Crystal record: Mg2BiBr (R3m)

This crystal was built from Mg2AsBr (R3m; itself made from ZnSe by substitution) by replacing As by Bi.

Structure relaxed by PBE+D3(BJ) in the program VASP. Relaxed separately: LDA (GPAW).

Computing times, on virtual CPUs of a shared server
Method | k-points | One run
PBE+D3(BJ) (VASP) | 8×8×8 | not given
LDA (GPAW) | 8×8×8 | 2.1 min on 2 CPUs
r2SCAN+rVV10 (VASP) | 8×8×8 | not given
One run is the wall time to compute the 4-atom cell from scratch, at fixed geometry with those k-points, plus any analysis of its bands, orbitals and charges, which differs between methods.

A machine-learned potential finds that this structure, once disturbed, distorts and gains at least 154 meV per atom. The formation energy's elemental references include the Br2 molecule.

The crystal is trigonal (R3m). Its primitive cell in extended XYZ format, in Å:
4
Lattice="-4.7971 0 0 2.3986 -4.1544 0 2.3986 1.3848 6.5028" pbc="T T T"
Mg 0 0 0.008
Mg -2.399 -1.385 2.861
Bi 0 0 2.751
Br 2.399 -1.385 5.76

Property | Method and value
Formation energy (eV/atom) | PBE+D3(BJ) gives −0.469, LDA gives −0.568
Volume per atom (Å³) | PBE+D3(BJ) gives 32.40, LDA gives 31.74
Highest TO phonon at Γ (cm⁻¹) | PBE+D3(BJ) gives 266

It has no band gap in PBE+D3(BJ). The machine-learned potential SevenNet-0+D3(BJ) has no result, as it relaxes the crystal to another structure.